Computed properties of WPtNi (Imm2)

The starting structure is that of MoPt2 (Immm), with Mo replaced by W and half of the Pt replaced by Ni in one ordered arrangement.

PBEsol: plane-wave DFT (VASP), gave the structure
PET-OMat-S: machine-learned potential, relaxed for itself

Computing times, on virtual CPUs of a shared server
Method | k-points | One run
PBEsol (VASP) | 14×14×14 | 4.3 min on 1 CPU
PET-OMat-S | n/a | under 1 s on 1 CPU
One run is the wall time to compute the 3-atom cell from scratch, at fixed geometry with those k-points, plus any analysis of its bands, orbitals and charges, which differs between methods.

The density of states is a broadened average over interpolated bands, and can be 20% or more from the value at the Fermi level itself. The properties listed below are for a state with no moment on Ni. The Fermi velocity is from interpolated bands, which at times puts it 10 to 20% too low.

The crystal is orthorhombic (Imm2). Its primitive cell in fractional coordinates:
a, b, c = 2.714, 3.761, 4.618 Å; α, β, γ = 114.02°, 107.09°, 90°
Ni 0.3369 0.3369 0.6738
W 0.9954 0.9954 0.9907
Pt 0.6678 0.6678 0.3355

At 0 K, PET-OMat-S finds no imaginary vibration in a supercell of 48 atoms.

Property | PBEsol | PET-OMat-S
Formation energy (eV/atom) | −0.255 | −0.238
Volume per atom (Å³) | 13.59 | 14.02
Bulk modulus (GPa) | n/a | 269
Density of states at E_F (states/eV per atom) | 0.58 | n/a
Mean Fermi velocity (10⁵ m/s) | 4.6 | n/a

It has no band gap in PBEsol, and the states at the Fermi level are mainly W d and Ni d. The force field EAM has no result, as it relaxes the parent to another structure.